Relaxed structures: CdAl2O4

One point defect at a time was put into CdAl2O4: Cd vacancy; Al vacancy; H interstitial. The perfect cell has 28 atoms. Its lattice was held, and the atoms relaxed.

A neutral Cd vacancy in CdAl2O4 (Fd-3m), 28-atom cell, spin-polarized, relaxed in PBE (VASP):
{"group": "P-4m2", "cell": {"a": 5.994, "c": 8.476}, "sites": [["Al", "4j", 0, 0.2493, 0.1261], ["Al", "4k", 0.2548, 0.5, 0.3786], ["Cd", "1b", 0.5, 0.5, 0], ["Cd", "2g", 0, 0.5, 0.7459], ["O", "4j", 0, 0.2088, 0.8944], ["O", "4j", 0, 0.3016, 0.3584], ["O", "4k", 0.2096, 0.5, 0.146], ["O", "4k", 0.2931, 0.5, 0.6058]]}

A neutral Al vacancy in CdAl2O4 (Fd-3m), 28-atom cell, spin-polarized, relaxed in PBE (VASP):
{"group": "P2/m", "cell": {"a": 5.994, "b": 5.994, "c": 8.476, "beta": 90.0}, "sites": [["Al", "1b", 0, 0.5, 0], ["Al", "1c", 0, 0, 0.5], ["Al", "1g", 0.5, 0, 0.5], ["Al", "4o", 0.2305, 0.2486, 0.2555], ["Cd", "2m", 0.2671, 0, 0.8766], ["Cd", "2n", 0.2748, 0.5, 0.6296], ["O", "2m", 0.0248, 0, 0.2775], ["O", "2m", 0.4488, 0, 0.2712], ["O", "2n", 0.0175, 0.5, 0.2358], ["O", "2n", 0.4171, 0.5, 0.2558], ["O", "4o", 0.2073, 0.2714, 0.0348], ["O", "4o", 0.2487, 0.2075, 0.4838]]}

A neutral H interstitial in CdAl2O4 (Fd-3m), 28-atom cell, relaxed in PBE (VASP):
29
Lattice="2.9969 -4.2382 2.9969 2.9969 4.2382 2.9969 -5.9937 0 5.9937" pbc="T T T"
Al 0.017 -1.02 1.457
Al 1.475 -3.135 2.982
O 1.105 -1.127 3.042
Cd 2.944 0.009 3.034
Cd 0.012 2.069 2.995
O 2.934 -3.312 4.236
O -0.088 -2.849 4.27
Al 0.107 -1.009 4.68
O -0.015 0.877 4.793
O 3.001 1.263 4.778
O -2.986 1.299 4.857
H 0.802 2.891 4.949
O 1.47 2.982 5.683
Cd -3.006 -2.048 6.02
O -4.751 -0.825 6.025
O 4.715 -0.844 5.99
Al 1.497 1.037 6.049
Cd -0.196 -3.989 6.085
O -1.226 -0.86 6.065
O 1.301 -0.858 6.103
Al -1.508 1.093 6.082
O -1.752 3.042 6.073
O 0.003 0.92 7.297
O -3.021 1.279 7.312
Al -0.009 -1.005 7.599
O -3.004 -3.29 7.764
Al -1.52 -3.115 9.041
O -1.275 -1.18 9.044
Al -0.024 -1.013 10.526
